PdAgAl2 (P4/mmm)

The starting structure is a calculated one from the Alexandria database (agm001133621).

We optimised the atoms and lattice with plane-wave r2SCAN in our DFT code, keeping the symmetry. For comparison we relaxed it with PBEsol (our DFT code).

Computing times, on virtual CPUs of a shared AMD EPYC server
Method | k-points | One run
r2SCAN (our DFT code) | 12×12×6 | 39 s on 1 CPU
r2SCAN (VASP) | 12×12×6 | not given
PBEsol (our DFT code) | 12×12×6 | 23 s on 1 CPU
SCAN (VASP) | 12×12×6 | not given
v2-sregTM (VASP) | 12×12×6 | not given
HSEsol (our DFT code) | 10×10×5 | 57 s on 2 CPUs
HSE06 (our DFT code) | 10×10×5 | 54 s on 2 CPUs
One run is the wall time to compute the 4-atom cell from scratch, at fixed geometry with those k-points, plus any analysis of its bands, orbitals and charges, which differs between methods.

The plasma energy is the unscreened one, from the bands' slopes on the Fermi surface, which was sampled on a fine grid of its own, and not on the k-mesh. It is not the plasmon's energy, which is shifted by transitions between bands. Among metals that have been measured, Drude fits to optical data mostly come within 10% of such values for simple and noble metals. They are up to about 40% lower for transition metals and their compounds, and lower still for strongly correlated ones. The mean over directions is a root mean square. The product ρλ of resistivity and mean free path follows from the Fermi surface alone, which was sampled on a fine grid of its own, and not on the k-mesh. It assumes one mean free path λ for all electrons, and gives neither ρ nor λ by itself. The smaller it is, the less resistivity a thin film's or wire's surfaces add. As a guide to real films it is rough: among metals that have been measured, fits to resistivity against thickness match it for some, and are larger for most, at times tenfold. The mean over directions is a harmonic one.

Property | Method and value
Formation energy (eV/atom) | r2SCAN gives −0.464, PBEsol gives −0.495
Volume per atom (Å³) | r2SCAN gives 15.12, PBEsol gives 14.95
Drude plasma energy (mean over directions), in eV | r2SCAN gives 7.36, PBEsol gives 7.21
Resistivity times mean free path, ρλ (mean over directions), in 10⁻¹⁶ Ω m² | r2SCAN gives 11.6, PBEsol gives 11.4

It has no band gap in r2SCAN. It has none in HSEsol or HSE06 either. The force field EAM has no result, as it relaxes the crystal to another structure.

At 0 K, PBEsol finds an imaginary vibration in a supercell of 128 atoms, which may only come from too few k-points.

data_PdAgAl2
_symmetry_space_group_name_H-M 'P4/mmm'
_symmetry_Int_Tables_number 123
_cell_length_a 3.056
_cell_length_b 3.056
_cell_length_c 6.473
_cell_angle_alpha 90
_cell_angle_beta 90
_cell_angle_gamma 90
loop_
_atom_site_label
_atom_site_fract_x
_atom_site_fract_y
_atom_site_fract_z
Al1 0.5 0.5 0.2317
Pd1 0 0 0
Ag1 0 0 0.5